Relaxed structures: BaNi2Cu3

In BaNi2Cu3, one Ni atom in 8 was replaced by Mn or Pd. All runs used one cell of 24 atoms, in which the atoms and the lattice relaxed.

BaNi2Cu3 (Cmcm), relaxed in r2SCAN:
{"group": "Cmcm", "cell": {"a": 10.16, "b": 7.947, "c": 4.896}, "sites": [["Ba", "4c", 0, 0.1701, 0.25], ["Cu", "4c", 0, 0.4294, 0.75], ["Cu", "8g", 0.2059, 0.2367, 0.75], ["Ni", "8e", 0.2002, 0.5, 0]]}

BaNi2Cu3 (Cmcm), relaxed in PBEsol:
{"group": "Cmcm", "cell": {"a": 10.014, "b": 7.916, "c": 4.863}, "sites": [["Ba", "4c", 0, 0.1704, 0.25], ["Cu", "4c", 0, 0.4301, 0.75], ["Cu", "8g", 0.2044, 0.2365, 0.75], ["Ni", "8e", 0.2024, 0.5, 0]]}

BaNi2Cu3 (Cmcm), relaxed in r2SCAN+rVV10:
{"group": "Cmcm", "cell": {"a": 10.085, "b": 7.906, "c": 4.874}, "sites": [["Ba", "4c", 0, 0.1685, 0.25], ["Cu", "4c", 0, 0.4293, 0.75], ["Cu", "8g", 0.2051, 0.2363, 0.75], ["Ni", "8e", 0.2008, 0.5, 0]]}

Mn substituting for Ni in BaNi2Cu3 (Cmcm), 1 in 8, spin-polarized, relaxed in r2SCAN:
24
Lattice="0 -8.0685 -0.0068 -5.1157 4.03 -4.8863 5.1157 4.03 -4.8863" pbc="T T T"
Ba -0.021 1.393 -8.561
Cu 0.016 4.577 -8.555
Ni -2.053 4.023 -7.357
Ni 2.066 4.023 -7.319
Cu -3.036 -2.082 -6.161
Cu -2.09 1.866 -6.151
Cu 3.004 -2.127 -6.105
Ba 0.001 -1.37 -6.124
Cu 2.094 1.916 -6.097
Cu 0.033 3.451 -6.146
Ni -3.049 -0.004 -4.89
Ni 3.065 -0.004 -4.89
Mn -2.088 4.03 -4.886
Ni 2.041 4.03 -4.886
Cu 2.094 -1.924 -3.682
Ba 0.001 1.362 -3.655
Cu 3.004 2.119 -3.674
Cu 0.033 -3.459 -3.634
Cu -2.09 -1.875 -3.628
Cu -3.036 2.073 -3.618
Ni 2.066 -4.032 -2.46
Ni -2.053 -4.032 -2.422
Cu 0.016 -4.586 -1.224
Ba -0.021 -1.401 -1.219

Mn substituting for Ni in BaNi2Cu3 (Cmcm), 1 in 8, spin-polarized, relaxed in PBEsol:
24
Lattice="0 -7.9912 -0.0022 -5.036 3.9941 -4.8548 5.036 3.9941 -4.8548" pbc="T T T"
Ba -0.019 1.385 -8.503
Cu 0.003 4.534 -8.491
Ni -2.036 3.992 -7.273
Ni 2.046 3.992 -7.272
Cu -2.999 -2.073 -6.091
Cu 2.968 -2.097 -6.071
Ba 0.003 -1.35 -6.085
Cu -2.045 1.856 -6.089
Cu 2.057 1.887 -6.063
Cu 0.028 3.423 -6.079
Ni -2.996 -0.001 -4.856
Ni 3.004 -0.001 -4.856
Mn -2.061 3.994 -4.855
Ni 2.043 3.994 -4.855
Cu 0.028 -3.426 -3.633
Cu -2.045 -1.859 -3.623
Cu 2.057 -1.89 -3.649
Ba 0.003 1.347 -3.627
Cu -2.999 2.07 -3.621
Cu 2.968 2.094 -3.641
Ni -2.036 -3.995 -2.439
Ni 2.046 -3.995 -2.44
Cu 0.003 -4.537 -1.221
Ba -0.019 -1.388 -1.209

Pd substituting for Ni in BaNi2Cu3 (Cmcm), 1 in 8, relaxed in r2SCAN:
24
Lattice="0 -7.9837 -0.0076 -5.0768 3.9872 -4.9613 5.0768 3.9872 -4.9613" pbc="T T T"
Ba 0.016 1.358 -8.705
Cu 0.013 4.543 -8.691
Ni -2.035 3.975 -7.516
Ni 2.039 3.982 -7.421
Cu -3.01 -2.065 -6.289
Cu -2.067 1.832 -6.279
Cu 0.013 3.392 -6.269
Cu 2.988 -2.111 -6.189
Ba -0.013 -1.381 -6.194
Cu 2.088 1.889 -6.184
Ni -3.029 -0.005 -4.965
Ni 3.054 -0.005 -4.965
Pd -2.098 3.987 -4.961
Ni 2.007 3.987 -4.961
Cu 0.013 -3.401 -3.661
Cu 2.088 -1.898 -3.747
Cu -2.067 -1.841 -3.651
Ba -0.013 1.372 -3.736
Cu 2.988 2.101 -3.742
Cu -3.01 2.055 -3.642
Ni 2.039 -3.991 -2.51
Ni -2.035 -3.984 -2.414
Cu 0.013 -4.552 -1.24
Ba 0.016 -1.368 -1.225

Pd substituting for Ni in BaNi2Cu3 (Cmcm), 1 in 8, relaxed in PBEsol:
24
Lattice="0 -7.9616 -0.0023 -5.0034 3.9794 -4.9281 5.0034 3.9794 -4.9281" pbc="T T T"
Ba 0.013 1.371 -8.645
Cu 0.01 4.526 -8.631
Ni -2.03 3.972 -7.458
Ni 2.033 3.976 -7.371
Cu -2.978 -2.056 -6.237
Cu -2.023 1.834 -6.229
Cu 0.012 3.398 -6.219
Cu 2.96 -2.101 -6.144
Ba -0.01 -1.38 -6.149
Cu 2.044 1.886 -6.143
Ni -2.962 -0.001 -4.929
Ni 2.984 -0.001 -4.929
Pd -2.091 3.979 -4.928
Ni 2.004 3.979 -4.928
Cu 2.044 -1.889 -3.716
Ba -0.01 1.377 -3.709
Cu 2.96 2.099 -3.715
Cu 0.012 -3.401 -3.64
Cu -2.023 -1.837 -3.63
Cu -2.978 2.053 -3.621
Ni 2.033 -3.979 -2.487
Ni -2.03 -3.975 -2.4
Cu 0.01 -4.529 -1.228
Ba 0.013 -1.374 -1.213

Pd substituting for Ni in BaNi2Cu3 (Cmcm), 1 in 8, relaxed in r2SCAN+rVV10:
24
Lattice="0 -7.9437 -0.0076 -5.0397 3.9672 -4.9406 5.0397 3.9672 -4.9406" pbc="T T T"
Ba 0.015 1.337 -8.668
Cu 0.012 4.519 -8.656
Ni -2.028 3.956 -7.484
Ni 2.031 3.962 -7.39
Cu -2.996 -2.058 -6.263
Cu -2.043 1.82 -6.252
Cu 2.976 -2.105 -6.162
Ba -0.012 -1.363 -6.169
Cu 2.064 1.875 -6.158
Cu 0.012 3.375 -6.243
Ni -3 -0.005 -4.944
Ni 3.025 -0.005 -4.944
Pd -2.087 3.967 -4.941
Ni 1.997 3.967 -4.941
Cu 2.064 -1.885 -3.731
Ba -0.012 1.354 -3.719
Cu 2.976 2.095 -3.727
Cu 0.012 -3.384 -3.645
Cu -2.043 -1.829 -3.637
Cu -2.996 2.049 -3.626
Ni 2.031 -3.971 -2.499
Ni -2.028 -3.966 -2.405
Cu 0.012 -4.528 -1.233
Ba 0.015 -1.346 -1.221
